Relaxed structures: Mg6AuZn

In Mg6AuZn, every Au atom was replaced by Cu, Ag or Cd. Each began in the structure of Mg6AuZn, and the atoms and the lattice relaxed within its symmetry.

Mg6AuZn (I4/mmm), relaxed in PBEsol (our DFT code):
{"group": "I4/mmm", "cell": {"a": 4.541, "c": 15.443}, "sites": [["Au", "2a", 0, 0, 0], ["Mg", "4e", 0, 0, 0.2509], ["Mg", "8g", 0, 0.5, 0.1068], ["Zn", "2b", 0, 0, 0.5]]}

Mg6AuZn (I4/mmm), relaxed in BLYP (VASP):
{"group": "I4/mmm", "cell": {"a": 4.641, "c": 15.796}, "sites": [["Au", "2a", 0, 0, 0], ["Mg", "4e", 0, 0, 0.2518], ["Mg", "8g", 0, 0.5, 0.1074], ["Zn", "2b", 0, 0, 0.5]]}

Mg6AuZn (I4/mmm), relaxed in mBEEF (VASP):
{"group": "I4/mmm", "cell": {"a": 4.563, "c": 15.249}, "sites": [["Au", "2a", 0, 0, 0], ["Mg", "4e", 0, 0, 0.2504], ["Mg", "8g", 0, 0.5, 0.106], ["Zn", "2b", 0, 0, 0.5]]}

Mg6CuZn (I4/mmm), relaxed in BLYP (VASP):
{"group": "I4/mmm", "cell": {"a": 4.566, "c": 15.732}, "sites": [["Cu", "2a", 0, 0, 0], ["Mg", "4e", 0, 0, 0.2498], ["Mg", "8g", 0, 0.5, 0.1049], ["Zn", "2b", 0, 0, 0.5]]}

Mg6CuZn (I4/mmm), relaxed in mBEEF (VASP):
{"group": "I4/mmm", "cell": {"a": 4.506, "c": 15.287}, "sites": [["Cu", "2a", 0, 0, 0], ["Mg", "4e", 0, 0, 0.2496], ["Mg", "8g", 0, 0.5, 0.1046], ["Zn", "2b", 0, 0, 0.5]]}

Mg6CuZn (I4/mmm), relaxed in LAK (VASP):
{"group": "I4/mmm", "cell": {"a": 4.572, "c": 14.896}, "sites": [["Cu", "2a", 0, 0, 0], ["Mg", "4e", 0, 0, 0.2492], ["Mg", "8g", 0, 0.5, 0.1068], ["Zn", "2b", 0, 0, 0.5]]}

Mg6AgZn (I4/mmm), relaxed in PBEsol (our DFT code):
{"group": "I4/mmm", "cell": {"a": 4.571, "c": 15.357}, "sites": [["Ag", "2a", 0, 0, 0], ["Mg", "4e", 0, 0, 0.2501], ["Mg", "8g", 0, 0.5, 0.1082], ["Zn", "2b", 0, 0, 0.5]]}

Mg6AgZn (I4/mmm), relaxed in BLYP (VASP):
{"group": "I4/mmm", "cell": {"a": 4.661, "c": 15.775}, "sites": [["Ag", "2a", 0, 0, 0], ["Mg", "4e", 0, 0, 0.2506], ["Mg", "8g", 0, 0.5, 0.1092], ["Zn", "2b", 0, 0, 0.5]]}

Mg6AgZn (I4/mmm), relaxed in mBEEF (VASP):
{"group": "I4/mmm", "cell": {"a": 4.643, "c": 14.937}, "sites": [["Ag", "2a", 0, 0, 0], ["Mg", "4e", 0, 0, 0.2499], ["Mg", "8g", 0, 0.5, 0.1081], ["Zn", "2b", 0, 0, 0.5]]}

Mg6AgZn (I4/mmm), relaxed in LAK (VASP):
{"group": "I4/mmm", "cell": {"a": 4.77, "c": 14.269}, "sites": [["Ag", "2a", 0, 0, 0], ["Mg", "4e", 0, 0, 0.2495], ["Mg", "8g", 0, 0.5, 0.1126], ["Zn", "2b", 0, 0, 0.5]]}

Mg6CdZn (I4/mmm), relaxed in PBEsol (our DFT code):
{"group": "I4/mmm", "cell": {"a": 4.493, "c": 16.519}, "sites": [["Cd", "2a", 0, 0, 0], ["Mg", "4e", 0, 0, 0.2503], ["Mg", "8g", 0, 0.5, 0.1139], ["Zn", "2b", 0, 0, 0.5]]}

Mg6CdZn (I4/mmm), relaxed in BLYP (VASP):
{"group": "I4/mmm", "cell": {"a": 4.615, "c": 16.801}, "sites": [["Cd", "2a", 0, 0, 0], ["Mg", "4e", 0, 0, 0.2505], ["Mg", "8g", 0, 0.5, 0.1162], ["Zn", "2b", 0, 0, 0.5]]}

Mg6CdZn (I4/mmm), relaxed in mBEEF (VASP):
{"group": "I4/mmm", "cell": {"a": 4.522, "c": 16.385}, "sites": [["Cd", "2a", 0, 0, 0], ["Mg", "4e", 0, 0, 0.2504], ["Mg", "8g", 0, 0.5, 0.1138], ["Zn", "2b", 0, 0, 0.5]]}

Mg6CdZn (I4/mmm), relaxed in LAK (VASP):
{"group": "I4/mmm", "cell": {"a": 4.516, "c": 16.7}, "sites": [["Cd", "2a", 0, 0, 0], ["Mg", "4e", 0, 0, 0.2501], ["Mg", "8g", 0, 0.5, 0.117], ["Zn", "2b", 0, 0, 0.5]]}
